Relaxed structures: HfNb2TiO8

A uniaxial stress strained HfNb2TiO8 along [001]. Positive strain is tensile. Indices refer to the conventional cell of the ordered crystal (Cmm2). On the tetragonal axes of the simpler crystal in which Ti and Hf aren't told apart, [001] is of the type <001>. The atoms and the rest of the lattice relaxed, so that the only stress is the imposed one.

HfNb2TiO8 (Cmm2), -3% uniaxial strain along [001], relaxed in PBEsol (VASP):
{"group": "Cmm2", "cell": {"a": 6.799, "b": 6.806, "c": 5.942}, "sites": [["Hf", "2b", 0, 0.5, 0.4979], ["Nb", "2a", 0, 0, 0.7504], ["Nb", "2b", 0, 0.5, 0.0052], ["O", "4d", 0.1956, 0, 0.4981], ["O", "4d", 0.2006, 0, 0.9993], ["O", "4e", 0, 0.2941, 0.2429], ["O", "4e", 0, 0.2958, 0.7583], ["Ti", "2a", 0, 0, 0.2492]]}

HfNb2TiO8 (Cmm2), -1.5% uniaxial strain along [001], spin-polarized, relaxed in PBEsol (VASP):
{"group": "Cmm2", "cell": {"a": 6.765, "b": 6.768, "c": 6.034}, "sites": [["Hf", "2b", 0, 0.5, 0.4975], ["Nb", "2a", 0, 0, 0.7513], ["Nb", "2b", 0, 0.5, 0.005], ["O", "4d", 0.1941, 0, 0.4988], ["O", "4d", 0.199, 0, 0.9992], ["O", "4e", 0, 0.2963, 0.2431], ["O", "4e", 0, 0.2982, 0.7576], ["Ti", "2a", 0, 0, 0.249]]}

HfNb2TiO8 (Cmm2), +1.5% uniaxial strain along [001], spin-polarized, relaxed in PBEsol (VASP):
{"group": "Cmm2", "cell": {"a": 6.694, "b": 6.707, "c": 6.217}, "sites": [["Hf", "2b", 0, 0.5, 0.5019], ["Nb", "2a", 0, 0, 0.2468], ["Nb", "2b", 0, 0.5, 0.9937], ["O", "4d", 0.1983, 0.5, 0.243], ["O", "4d", 0.2006, 0.5, 0.7566], ["O", "4e", 0, 0.1917, 0.5], ["O", "4e", 0, 0.1979, 0.0032], ["Ti", "2a", 0, 0, 0.752]]}

HfNb2TiO8 (Cmm2), +3% uniaxial strain along [001], relaxed in PBEsol (VASP):
{"group": "Cmm2", "cell": {"a": 6.657, "b": 6.67, "c": 6.309}, "sites": [["Hf", "2b", 0, 0.5, 0.5032], ["Nb", "2a", 0, 0, 0.2471], ["Nb", "2b", 0, 0.5, 0.9953], ["O", "4d", 0.1966, 0.5, 0.2427], ["O", "4d", 0.1993, 0.5, 0.7573], ["O", "4e", 0, 0.1907, 0.4999], ["O", "4e", 0, 0.195, 0.0017], ["Ti", "2a", 0, 0, 0.7508]]}

HfNb2TiO8 (Cmm2), +3% uniaxial strain along [001], other dimensions held, relaxed in PBEsol (VASP):
{"group": "Cmm2", "cell": {"a": 6.732, "b": 6.737, "c": 6.309}, "sites": [["Hf", "2b", 0, 0.5, 0.5029], ["Nb", "2a", 0, 0, 0.2468], ["Nb", "2b", 0, 0.5, 0.9952], ["O", "4d", 0.1968, 0.5, 0.2426], ["O", "4d", 0.1987, 0.5, 0.7575], ["O", "4e", 0, 0.1909, 0.4996], ["O", "4e", 0, 0.1953, 0.0026], ["Ti", "2a", 0, 0, 0.7503]]}
